Relaxed structures: GeN2

In GeN2, one Ge atom in 16 was replaced by Ru or Ag. All runs used one cell of 48 atoms, in which the atoms and the lattice relaxed.

Ru substituting for Ge in GeN2 (Pa-3), 1 in 16, relaxed in r2SCAN (VASP):
{"group": "R-3", "cell": {"a": 13.282, "c": 8.134}, "sites": [["Ge", "9e", 0, 0.5, 0], ["Ge", "18f", 0, 0.7497, 0.9995], ["Ge", "18f", 0.083, 0.9162, 0.666], ["N", "6c", 0, 0, 0.4105], ["N", "18f", 0.0004, 0.5001, 0.5895], ["N", "18f", 0.0238, 0.6373, 0.1366], ["N", "18f", 0.0253, 0.1381, 0.1391], ["N", "18f", 0.0299, 0.2201, 0.4711], ["N", "18f", 0.0546, 0.8567, 0.1977], ["Ru", "3a", 0, 0, 0]]}

Ru substituting for Ge in GeN2 (Pa-3), 1 in 16, relaxed in PBEsol (GPAW):
{"group": "R-3", "cell": {"a": 13.289, "c": 8.136}, "sites": [["Ge", "9e", 0, 0.5, 0], ["Ge", "18f", 0, 0.7498, 0.9994], ["Ge", "18f", 0.0829, 0.9161, 0.6663], ["N", "6c", 0, 0, 0.4118], ["N", "18f", 0.0004, 0.5001, 0.5882], ["N", "18f", 0.0246, 0.6377, 0.1369], ["N", "18f", 0.0262, 0.1375, 0.1385], ["N", "18f", 0.0294, 0.2205, 0.4716], ["N", "18f", 0.0549, 0.8576, 0.1971], ["Ru", "3a", 0, 0, 0]]}

Ag substituting for Ge in GeN2 (Pa-3), 1 in 16, spin-polarized, relaxed in r2SCAN (VASP):
{"group": "R-3", "cell": {"a": 13.315, "c": 8.157}, "sites": [["Ag", "3a", 0, 0, 0], ["Ge", "9e", 0, 0.5, 0], ["Ge", "18f", 0.0001, 0.7494, 0.9993], ["Ge", "18f", 0.083, 0.9162, 0.666], ["N", "6c", 0, 0, 0.4104], ["N", "18f", 0.0002, 0.5001, 0.5896], ["N", "18f", 0.0247, 0.6377, 0.1363], ["N", "18f", 0.0252, 0.1442, 0.1438], ["N", "18f", 0.0303, 0.2204, 0.4713], ["N", "18f", 0.0554, 0.8573, 0.1981]]}

Ag substituting for Ge in GeN2 (Pa-3), 1 in 16, spin-polarized, relaxed in PBEsol (GPAW):
{"group": "R-3", "cell": {"a": 13.322, "c": 8.162}, "sites": [["Ag", "3a", 0, 0, 0], ["Ge", "9e", 0, 0.5, 0], ["Ge", "18f", 0.0001, 0.7494, 0.9994], ["Ge", "18f", 0.083, 0.9162, 0.6661], ["N", "6c", 0, 0, 0.4118], ["N", "18f", 0.0002, 0.5, 0.5882], ["N", "18f", 0.0254, 0.638, 0.1369], ["N", "18f", 0.026, 0.144, 0.1437], ["N", "18f", 0.0298, 0.2208, 0.4715], ["N", "18f", 0.0558, 0.858, 0.1977]]}
